Relaxed structures: CaMgSe2

The crystal structure of CaMgSe2 was changed from R-3m to P4/mmm or R3m. The composition was held, and the atoms and the lattice relaxed within each structure's symmetry.

CaMgSe2 (R-3m), relaxed in AM05 (SIESTA):
{"group": "R-3m", "cell": {"a": 4.032, "c": 19.667}, "sites": [["Ca", "3a", 0, 0, 0], ["Mg", "3b", 0, 0, 0.5], ["Se", "6c", 0, 0, 0.2437]]}

CaMgSe2 (P4/mmm), relaxed in AM05 (SIESTA):
{"group": "P4/mmm", "cell": {"a": 4.043, "c": 5.718}, "sites": [["Ca", "1a", 0, 0, 0], ["Mg", "1d", 0.5, 0.5, 0.5], ["Se", "1b", 0, 0, 0.5], ["Se", "1c", 0.5, 0.5, 0]]}

CaMgSe2 (R3m), relaxed in AM05 (SIESTA):
{"group": "R3m", "cell": {"a": 3.966, "c": 20.541}, "sites": [["Ca", "3a", 0, 0, 0.9999], ["Mg", "3a", 0, 0, 0.1687], ["Se", "3a", 0, 0, 0.5765], ["Se", "3a", 0, 0, 0.7585]]}
